Relaxed structures: Sc3SnO

In Sc3SnO, every Sn atom was replaced by Ge or Pt. Each began in the structure of Sc3SnO, and the atoms and the lattice relaxed within its symmetry.

Sc3SnO (Pm-3m), relaxed in vdW-DF3-opt2 (Quantum ESPRESSO):
{"group": "Pm-3m", "cell": {"a": 4.413}, "sites": [["O", "1b", 0.5, 0.5, 0.5], ["Sc", "3c", 0, 0.5, 0.5], ["Sn", "1a", 0, 0, 0]]}

Sc3GeO (Pm-3m), unstable to distortion according to a learned potential, relaxed in PBEsol (our DFT code):
{"group": "Pm-3m", "cell": {"a": 4.288}, "sites": [["Ge", "1a", 0, 0, 0], ["O", "1b", 0.5, 0.5, 0.5], ["Sc", "3c", 0, 0.5, 0.5]]}

Sc3GeO (Pm-3m), unstable to distortion according to a learned potential, relaxed in LDA (Quantum ESPRESSO):
{"group": "Pm-3m", "cell": {"a": 4.242}, "sites": [["Ge", "1a", 0, 0, 0], ["O", "1b", 0.5, 0.5, 0.5], ["Sc", "3c", 0, 0.5, 0.5]]}

Sc3GeO (Pm-3m), unstable to distortion according to a learned potential, relaxed in vdW-DF3-opt2 (Quantum ESPRESSO):
{"group": "Pm-3m", "cell": {"a": 4.307}, "sites": [["Ge", "1a", 0, 0, 0], ["O", "1b", 0.5, 0.5, 0.5], ["Sc", "3c", 0, 0.5, 0.5]]}

Sc3GeO (Pm-3m), unstable to distortion according to a learned potential, relaxed in SCAN (VASP):
{"group": "Pm-3m", "cell": {"a": 4.323}, "sites": [["Ge", "1a", 0, 0, 0], ["O", "1b", 0.5, 0.5, 0.5], ["Sc", "3c", 0, 0.5, 0.5]]}

Sc3PtO (Pm-3m), unstable to distortion according to a learned potential, relaxed in PBEsol (our DFT code):
{"group": "Pm-3m", "cell": {"a": 4.278}, "sites": [["O", "1b", 0.5, 0.5, 0.5], ["Pt", "1a", 0, 0, 0], ["Sc", "3c", 0, 0.5, 0.5]]}

Sc3PtO (Pm-3m), unstable to distortion according to a learned potential, relaxed in LDA (Quantum ESPRESSO):
{"group": "Pm-3m", "cell": {"a": 4.232}, "sites": [["O", "1b", 0.5, 0.5, 0.5], ["Pt", "1a", 0, 0, 0], ["Sc", "3c", 0, 0.5, 0.5]]}

Sc3PtO (Pm-3m), unstable to distortion according to a learned potential, relaxed in vdW-DF3-opt2 (Quantum ESPRESSO):
{"group": "Pm-3m", "cell": {"a": 4.295}, "sites": [["O", "1b", 0.5, 0.5, 0.5], ["Pt", "1a", 0, 0, 0], ["Sc", "3c", 0, 0.5, 0.5]]}

Sc3PtO (Pm-3m), unstable to distortion according to a learned potential, relaxed in SCAN (VASP):
{"group": "Pm-3m", "cell": {"a": 4.296}, "sites": [["O", "1b", 0.5, 0.5, 0.5], ["Pt", "1a", 0, 0, 0], ["Sc", "3c", 0, 0.5, 0.5]]}

Sc3GeO (Pm-3m), held on the lattice of Sc3SnO, relaxed in r2SCAN (our DFT code):
{"group": "Pm-3m", "cell": {"a": 4.434}, "sites": [["Ge", "1a", 0, 0, 0], ["O", "1b", 0.5, 0.5, 0.5], ["Sc", "3c", 0, 0.5, 0.5]]}

Sc3GeO (Pm-3m), held on the lattice of Sc3SnO, relaxed in PBEsol (our DFT code):
{"group": "Pm-3m", "cell": {"a": 4.393}, "sites": [["Ge", "1a", 0, 0, 0], ["O", "1b", 0.5, 0.5, 0.5], ["Sc", "3c", 0, 0.5, 0.5]]}

Sc3GeO (Pm-3m), held on the lattice of Sc3SnO, relaxed in LDA (Quantum ESPRESSO):
{"group": "Pm-3m", "cell": {"a": 4.343}, "sites": [["Ge", "1a", 0, 0, 0], ["O", "1b", 0.5, 0.5, 0.5], ["Sc", "3c", 0, 0.5, 0.5]]}

Sc3GeO (Pm-3m), held on the lattice of Sc3SnO, relaxed in vdW-DF3-opt2 (Quantum ESPRESSO):
{"group": "Pm-3m", "cell": {"a": 4.413}, "sites": [["Ge", "1a", 0, 0, 0], ["O", "1b", 0.5, 0.5, 0.5], ["Sc", "3c", 0, 0.5, 0.5]]}

Sc3GeO (Pm-3m), held on the lattice of Sc3SnO, relaxed in SCAN (VASP):
{"group": "Pm-3m", "cell": {"a": 4.431}, "sites": [["Ge", "1a", 0, 0, 0], ["O", "1b", 0.5, 0.5, 0.5], ["Sc", "3c", 0, 0.5, 0.5]]}
